Relaxed structures: K2FeGeTe4

In K2FeGeTe4, one Fe atom in 4 was replaced by Cu or Ag. All runs used one cell of 32 atoms, in which the atoms and the lattice relaxed.

Cu substituting for Fe in K2FeGeTe4 (I-42m), 1 in 4, spin-polarized, relaxed in r2SCAN:
{"group": "I-4m2", "cell": {"a": 12.164, "c": 14.027}, "sites": [["Cu", "2a", 0, 0, 0], ["Fe", "2b", 0, 0, 0.5], ["Fe", "2c", 0, 0.5, 0.25], ["Fe", "2d", 0, 0.5, 0.75], ["Ge", "4e", 0, 0, 0.2483], ["Ge", "4f", 0, 0.5, 0.5001], ["K", "8g", 0.2453, 0.2453, 0], ["K", "8h", 0.2485, 0.2515, 0.25], ["Te", "8i", 0, 0.1623, 0.6261], ["Te", "8i", 0, 0.1626, 0.1289], ["Te", "8i", 0, 0.3374, 0.3753], ["Te", "8i", 0, 0.3375, 0.8751]]}

Cu substituting for Fe in K2FeGeTe4 (I-42m), 1 in 4, spin-polarized, relaxed in PBEsol:
{"group": "I-4m2", "cell": {"a": 11.908, "c": 13.828}, "sites": [["Cu", "2a", 0, 0, 0], ["Fe", "2b", 0, 0, 0.5], ["Fe", "2c", 0, 0.5, 0.25], ["Fe", "2d", 0, 0.5, 0.75], ["Ge", "4e", 0, 0, 0.2474], ["Ge", "4f", 0, 0.5, 0.0007], ["K", "8g", 0.2461, 0.2461, 0], ["K", "8h", 0.2491, 0.2509, 0.25], ["Te", "8i", 0, 0.1644, 0.6232], ["Te", "8i", 0, 0.1666, 0.1265], ["Te", "8i", 0, 0.3342, 0.3717], ["Te", "8i", 0, 0.3351, 0.8724]]}

Ag substituting for Fe in K2FeGeTe4 (I-42m), 1 in 4, spin-polarized, relaxed in r2SCAN:
{"group": "I-4m2", "cell": {"a": 12.182, "c": 14.154}, "sites": [["Ag", "2a", 0, 0, 0], ["Fe", "2b", 0, 0, 0.5], ["Fe", "2c", 0, 0.5, 0.25], ["Fe", "2d", 0, 0.5, 0.75], ["Ge", "4e", 0, 0, 0.2528], ["Ge", "4f", 0, 0.5, 0], ["K", "8g", 0.2409, 0.2409, 0], ["K", "8h", 0.2492, 0.2508, 0.75], ["Te", "8i", 0, 0.1627, 0.6234], ["Te", "8i", 0, 0.1695, 0.1426], ["Te", "8i", 0, 0.3382, 0.3756], ["Te", "8i", 0, 0.3383, 0.8751]]}

Ag substituting for Fe in K2FeGeTe4 (I-42m), 1 in 4, spin-polarized, relaxed in PBEsol:
{"group": "I-4m2", "cell": {"a": 11.924, "c": 13.936}, "sites": [["Ag", "2a", 0, 0, 0], ["Fe", "2b", 0, 0, 0.5], ["Fe", "2c", 0, 0.5, 0.25], ["Fe", "2d", 0, 0.5, 0.75], ["Ge", "4e", 0, 0, 0.2526], ["Ge", "4f", 0, 0.5, 0.0011], ["K", "8g", 0.2421, 0.2421, 0], ["K", "8h", 0.2482, 0.2518, 0.75], ["Te", "8i", 0, 0.1656, 0.6211], ["Te", "8i", 0, 0.1735, 0.1402], ["Te", "8i", 0, 0.3346, 0.3716], ["Te", "8i", 0, 0.3362, 0.8724]]}
